Relaxed structures: GaB2P3

In GaB2P3, one P atom in 12 (next to 1 B) was replaced by Si, Ge or Se. All runs used one cell of 24 atoms, in which the atoms and the lattice relaxed.

Si substituting for P (next to 1 B) in GaB2P3 (P3m1), 1 in 12, relaxed in PBEsol (VASP):
{"group": "P3m1", "cell": {"a": 6.713, "c": 8.639}, "sites": [["B", "1a", 0, 0, 0.0238], ["B", "1c", "2/3", "1/3", 0.3117], ["B", "3d", 0.1678, 0.3357, 0.3165], ["B", "3d", 0.5002, 0.0004, 0.0136], ["Ga", "1b", "1/3", "2/3", 0.6625], ["Ga", "3d", 0.3308, 0.1654, 0.6538], ["P", "1b", "1/3", "2/3", 0.3913], ["P", "1c", "2/3", "1/3", 0.0848], ["P", "3d", 0.167, 0.334, 0.0886], ["P", "3d", 0.3353, 0.1677, 0.3852], ["P", "3d", 0.5013, 0.0026, 0.7865], ["Si", "1a", 0, 0, 0.7936]]}

Ge substituting for P (next to 1 B) in GaB2P3 (P3m1), 1 in 12, relaxed in PBEsol (VASP):
{"group": "P3m1", "cell": {"a": 6.711, "c": 8.675}, "sites": [["B", "1a", 0, 0, 0.0268], ["B", "1c", "2/3", "1/3", 0.3102], ["B", "3d", 0.168, 0.3361, 0.3167], ["B", "3d", 0.5002, 0.0004, 0.0143], ["Ga", "1b", "1/3", "2/3", 0.6612], ["Ga", "3d", 0.3394, 0.1697, 0.6519], ["Ge", "1a", 0, 0, 0.7928], ["P", "1b", "1/3", "2/3", 0.3913], ["P", "1c", "2/3", "1/3", 0.0845], ["P", "3d", 0.1672, 0.3343, 0.0896], ["P", "3d", 0.336, 0.168, 0.3842], ["P", "3d", 0.5002, 0.0004, 0.7877]]}

Se substituting for P (next to 1 B) in GaB2P3 (P3m1), 1 in 12, relaxed in PBEsol (VASP):
{"group": "P3m1", "cell": {"a": 6.773, "c": 8.596}, "sites": [["B", "1a", 0, 0, 0.0292], ["B", "1c", "2/3", "1/3", 0.3141], ["B", "3d", 0.1671, 0.3343, 0.3169], ["B", "3d", 0.5003, 0.0005, 0.0156], ["Ga", "1b", "1/3", "2/3", 0.6582], ["Ga", "3d", 0.3565, 0.1782, 0.6541], ["P", "1b", "1/3", "2/3", 0.3875], ["P", "1c", "2/3", "1/3", 0.0854], ["P", "3d", 0.0048, 0.5024, 0.7875], ["P", "3d", 0.1675, 0.3349, 0.0884], ["P", "3d", 0.3337, 0.1668, 0.3845], ["Se", "1a", 0, 0, 0.7845]]}
